Relaxed structures: Pd2Ni2GeSi

Shear strain was applied to Pd2Ni2GeSi between [0001] and [1-100]. The strain is the decrease of the right angle between them, in hundredths of a radian. Only the atoms relaxed in the strained cells.

Pd2Ni2GeSi (P-6), +1.8% shear strain between [0001] and [1-100], relaxed in PBE (VASP):
18
Lattice="0.0487 5.4125 3.1249 -0.0487 -5.4125 3.1249 7.0672 0.0636 0" pbc="T T T"
Ni -0.005 -1.346 0.794
Ni 3.537 1.353 0.787
Pd 1.703 -3.227 1.94
Pd 5.309 -3.192 1.937
Pd 1.728 -0.044 2.472
Pd 5.334 -0.009 2.474
Si 5.259 -5.362 3.126
Si -0.016 -1.804 3.125
Ge 3.517 -1.773 3.125
Ge 0.016 1.804 3.125
Ge 3.55 1.836 3.125
Si 1.808 5.426 3.123
Ni 7.027 -3.988 3.893
Ni 3.579 4.102 3.876
Ni 7.064 0.048 4.687
Ni 3.533 0.053 4.712
Pd 1.712 -2.101 4.964
Pd 5.318 -2.061 4.962

Pd2Ni2GeSi (P-6), +3.6% shear strain between [0001] and [1-100], relaxed in PBE (VASP):
18
Lattice="0.0974 5.4125 3.1249 -0.0974 -5.4125 3.1249 7.0672 0.1272 0" pbc="T T T"
Ni -0.011 -1.344 0.794
Ni 3.541 1.383 0.787
Pd 1.675 -3.213 1.942
Pd 5.282 -3.142 1.937
Pd 1.725 -0.031 2.47
Pd 5.331 0.04 2.474
Si 5.211 -5.311 3.125
Si -0.033 -1.804 3.126
Ge 3.501 -1.742 3.127
Ge 0.033 1.805 3.126
Ge 3.566 1.869 3.127
Ni 6.987 -3.925 3.893
Ni 3.626 4.135 3.875
Ni 3.532 0.085 4.711
Ni 7.061 0.112 4.686
Pd 1.693 -2.089 4.965
Pd 5.3 -2.009 4.962
Si 1.759 0.026 6.246

Pd2Ni2GeSi (P-6), +5.4% shear strain between [0001] and [1-100], relaxed in PBE (VASP):
18
Lattice="0.1461 5.4125 3.1249 -0.1461 -5.4125 3.1249 7.0672 0.1908 0" pbc="T T T"
Ni -0.016 -1.343 0.793
Ni 3.544 1.413 0.788
Pd 1.647 -3.197 1.945
Pd 5.256 -3.091 1.936
Pd 1.722 -0.019 2.468
Pd 5.328 0.089 2.474
Si 5.162 -5.261 3.124
Si -0.049 -1.805 3.127
Ge 3.485 -1.712 3.13
Ge 0.049 1.806 3.128
Ge 3.583 1.902 3.129
Ni 6.947 -3.863 3.892
Ni 3.672 4.169 3.875
Ni 3.531 0.117 4.71
Ni 7.057 0.175 4.684
Pd 1.673 -2.077 4.966
Pd 5.283 -1.958 4.962
Si 1.759 0.039 6.243
